Relaxed structures: SnGeSe4

One point defect at a time was put into strained SnGeSe4: Se-on-Ge antisite; Ge-on-Sn antisite. The perfect cell has 24 atoms. Its lattice was held, and the atoms relaxed.

SnGeSe4 (P2/m), under +1.5% of biaxial strain in the (100) plane ({0001} on the underlying hexagonal axes), relaxed in PBE+D3(BJ) (VASP):
{"group": "P2/m", "cell": {"a": 5.779, "b": 3.778, "c": 6.564, "beta": 90.0}, "sites": [["Ge", "1a", 0, 0, 0], ["Se", "2m", 0.2712, 0, 0.6794], ["Se", "2n", 0.2607, 0.5, 0.1555], ["Sn", "1f", 0, 0.5, 0.5]]}

A neutral Se-on-Ge antisite in SnGeSe4 (P2/m), under +1.5% of biaxial strain in the (100) plane ({0001} on the underlying hexagonal axes), 24-atom cell, relaxed in PBE+D3(BJ) (VASP):
{"group": "C2/m", "cell": {"a": 11.558, "b": 15.113, "c": 8.745, "beta": 131.36}, "sites": [["Ge", "2b", 0, 0.5, 0], ["Ge", "4g", 0, 0.2512, 0], ["Se", "2a", 0, 0, 0], ["Se", "4i", 0.1967, 0.5, 0.6704], ["Se", "4i", 0.2035, 0, 0.6793], ["Se", "8j", 0.0524, 0.3757, 0.8448], ["Se", "8j", 0.0545, 0.13, 0.843], ["Se", "8j", 0.2043, 0.25, 0.6794], ["Sn", "8j", 0.249, 0.1251, 0.4996]]}

A neutral Ge-on-Sn antisite in SnGeSe4 (P2/m), under +1.5% of biaxial strain in the (100) plane ({0001} on the underlying hexagonal axes), 24-atom cell, relaxed in PBE+D3(BJ) (VASP):
{"group": "C2/m", "cell": {"a": 11.558, "b": 15.113, "c": 8.745, "beta": 131.36}, "sites": [["Ge", "2c", 0, 0, 0.5], ["Ge", "8j", 0.2496, 0.124, 0.9954], ["Se", "4i", 0.1978, 0, 0.1526], ["Se", "4i", 0.2065, 0.5, 0.1714], ["Se", "8j", 0.0454, 0.3746, 0.3186], ["Se", "8j", 0.0458, 0.1192, 0.3297], ["Se", "8j", 0.1967, 0.2477, 0.1545], ["Sn", "2d", 0, 0.5, 0.5], ["Sn", "4h", 0, 0.2494, 0.5]]}
